Relaxed structures: SrSi2

In SrSi2, one Si atom in 16 was replaced by Al, Ge or As. All runs used one cell of 24 atoms, in which the atoms and the lattice relaxed.

Al substituting for Si in SrSi2 (P4332), 1 in 16, relaxed in PBEsol (GPAW):
{"group": "R3", "cell": {"a": 9.238, "c": 22.515}, "sites": [["Al", "3a", 0, 0, 0.5863], ["Si", "3a", 0, 0, 0.087], ["Si", "3a", 0, 0, 0.2892], ["Si", "3a", 0, 0, 0.7867], ["Si", "9b", 0.0461, 0.605, 0.2368], ["Si", "9b", 0.0524, 0.6028, 0.7373], ["Si", "9b", 0.1147, 0.7262, 0.4709], ["Si", "9b", 0.1196, 0.7354, 0.9714], ["Sr", "3a", 0, 0, 0.4358], ["Sr", "3a", 0, 0, 0.9366], ["Sr", "9b", 0.0006, 0.2513, 0.6883], ["Sr", "9b", 0.0023, 0.2531, 0.1882]]}

Ge substituting for Si in SrSi2 (P4332), 1 in 16, relaxed in PBEsol (GPAW):
{"group": "R3", "cell": {"a": 9.221, "c": 22.537}, "sites": [["Ge", "3a", 0, 0, 0.588], ["Si", "3a", 0, 0, 0.0868], ["Si", "3a", 0, 0, 0.2888], ["Si", "3a", 0, 0, 0.7878], ["Si", "9b", 0.0444, 0.6003, 0.2365], ["Si", "9b", 0.0515, 0.6021, 0.737], ["Si", "9b", 0.1156, 0.7295, 0.4703], ["Si", "9b", 0.1164, 0.7308, 0.9712], ["Sr", "3a", 0, 0, 0.4377], ["Sr", "3a", 0, 0, 0.9383], ["Sr", "9b", 0.0014, 0.2515, 0.6879], ["Sr", "9b", 0.0831, 0.4163, 0.8545]]}

As substituting for Si in SrSi2 (P4332), 1 in 16, relaxed in r2SCAN (VASP):
{"group": "R3", "cell": {"a": 9.309, "c": 22.652}, "sites": [["As", "3a", 0, 0, 0.5793], ["Si", "3a", 0, 0, 0.0873], ["Si", "3a", 0, 0, 0.2899], ["Si", "3a", 0, 0, 0.7874], ["Si", "9b", 0.0366, 0.6013, 0.237], ["Si", "9b", 0.0534, 0.6018, 0.7376], ["Si", "9b", 0.1135, 0.7265, 0.4703], ["Si", "9b", 0.1174, 0.7297, 0.973], ["Sr", "3a", 0, 0, 0.4358], ["Sr", "3a", 0, 0, 0.9414], ["Sr", "9b", 0.003, 0.2508, 0.6872], ["Sr", "9b", 0.0832, 0.4137, 0.8547]]}

As substituting for Si in SrSi2 (P4332), 1 in 16, relaxed in PBEsol (GPAW):
{"group": "R3", "cell": {"a": 9.245, "c": 22.522}, "sites": [["As", "3a", 0, 0, 0.5782], ["Si", "3a", 0, 0, 0.0889], ["Si", "3a", 0, 0, 0.2891], ["Si", "3a", 0, 0, 0.7871], ["Si", "9b", 0.0367, 0.6028, 0.237], ["Si", "9b", 0.0529, 0.5989, 0.7381], ["Si", "9b", 0.1136, 0.7271, 0.4699], ["Si", "9b", 0.1196, 0.733, 0.9733], ["Sr", "3a", 0, 0, 0.4348], ["Sr", "3a", 0, 0, 0.9424], ["Sr", "9b", 0.0036, 0.2492, 0.6867], ["Sr", "9b", 0.0822, 0.4115, 0.8548]]}
